Relaxed structures: PtCu2

Films of PtCu2 with (010) faces were cut to different thicknesses. Each has the bulk's composition, and bare surfaces. Indices refer to the conventional cell of the ordered crystal (P21/m). On the cubic axes of the simpler crystal in which Cu and Pt aren't told apart, (010) is of the type {110}. The in-plane lattice was held at the bulk's, and all atoms relaxed.

PtCu2 (P21/m), relaxed in r2SCAN (VASP):
{"group": "P2_1/m", "cell": {"a": 4.478, "b": 2.705, "c": 6.425, "beta": 90.71}, "sites": [["Cu", "2e", 0.2583, 0.25, 0.0039], ["Cu", "2e", 0.4081, 0.75, 0.326], ["Pt", "2e", 0.0973, 0.75, 0.6756]]}

PtCu2 (P21/m), relaxed in PBEsol (VASP):
{"group": "P2_1/m", "cell": {"a": 4.46, "b": 2.687, "c": 6.388, "beta": 90.91}, "sites": [["Cu", "2e", 0.2578, 0.25, 0.0042], ["Cu", "2e", 0.41, 0.75, 0.3277], ["Pt", "2e", 0.0952, 0.75, 0.6752]]}

The (010) surface of PtCu2 (P21/m), 4.0 Å film, relaxed in r2SCAN (VASP):
9
Lattice="6.4252 0.0295 0 -0.076 4.478 0 0 0 15.6982" pbc="T T F"
Pt 2.023 4.07 6.54
Cu 0.012 1.135 6.615
Cu 4.252 2.667 6.603
Pt 4.33 0.454 7.849
Cu 2.101 1.846 7.849
Cu 6.342 3.356 7.849
Cu 0.012 1.135 9.083
Cu 4.252 2.667 9.095
Pt 2.023 4.07 9.159

The (010) surface of PtCu2 (P21/m), 4.0 Å film, relaxed in PBEsol (VASP):
9
Lattice="6.3885 0.0182 0 -0.0834 4.4588 0 0 0 15.6982" pbc="T T F"
Pt 2.007 4.052 6.546
Cu 0.014 1.136 6.619
Cu 4.218 2.638 6.606
Pt 4.301 0.435 7.849
Cu 2.088 1.837 7.849
Cu 6.298 3.339 7.849
Cu 0.014 1.136 9.079
Cu 4.218 2.638 9.092
Pt 2.007 4.052 9.152

The (010) surface of PtCu2 (P21/m), 5.4 Å film, relaxed in r2SCAN (VASP):
12
Lattice="6.4252 0.0295 0 -0.076 4.478 0 0 0 17.0473" pbc="T T F"
Cu 0.006 1.154 6.646
Cu 4.232 2.664 6.622
Pt 2.005 4.083 6.551
Pt 4.317 0.443 7.769
Cu 2.075 1.856 7.821
Cu 6.348 3.37 7.828
Cu 0.001 1.137 9.219
Cu 4.274 2.652 9.227
Pt 2.032 4.064 9.278
Cu 2.117 1.843 10.425
Cu 6.343 3.353 10.402
Pt 4.345 0.425 10.496

The (010) surface of PtCu2 (P21/m), 5.4 Å film, relaxed in PBEsol (VASP):
12
Lattice="6.3885 0.0182 0 -0.0834 4.4588 0 0 0 17.0473" pbc="T T F"
Cu 4.202 2.637 6.626
Pt 1.99 4.062 6.566
Cu 0.01 1.148 6.656
Pt 4.29 0.427 7.777
Cu 2.069 1.848 7.829
Cu 6.302 3.345 7.834
Cu 0.003 1.132 9.213
Cu 4.236 2.629 9.218
Pt 2.015 4.05 9.27
Cu 2.103 1.84 10.421
Cu 6.295 3.329 10.391
Pt 4.316 0.415 10.481

The (010) surface of PtCu2 (P21/m), 6.7 Å film, relaxed in r2SCAN (VASP):
15
Lattice="6.4252 0.0295 0 -0.076 4.478 0 0 0 18.3964" pbc="T T F"
Cu 0.023 1.149 6.647
Cu 4.237 2.668 6.625
Pt 2.008 4.069 6.584
Pt 4.343 0.453 7.783
Cu 2.095 1.844 7.836
Cu 6.332 3.346 7.842
Cu -0.008 1.142 9.198
Cu 4.293 2.662 9.198
Pt 2.031 4.064 9.198
Pt 4.343 0.453 10.613
Cu 2.095 1.844 10.56
Cu 6.332 3.346 10.554
Cu 0.023 1.149 11.749
Cu 4.237 2.668 11.771
Pt 2.008 4.069 11.813

The (010) surface of PtCu2 (P21/m), 6.7 Å film, relaxed in PBEsol (VASP):
15
Lattice="6.3885 0.0182 0 -0.0834 4.4588 0 0 0 18.3964" pbc="T T F"
Cu 4.208 2.64 6.635
Pt 1.993 4.05 6.594
Cu 0.024 1.146 6.659
Pt 4.312 0.434 7.796
Cu 2.083 1.837 7.845
Cu 6.289 3.33 7.854
Cu -0.008 1.139 9.198
Cu 4.254 2.632 9.198
Pt 2.016 4.05 9.198
Cu 6.289 3.33 10.542
Pt 4.312 0.434 10.601
Cu 2.083 1.837 10.551
Cu 0.024 1.146 11.737
Cu 4.208 2.64 11.762
Pt 1.993 4.05 11.803
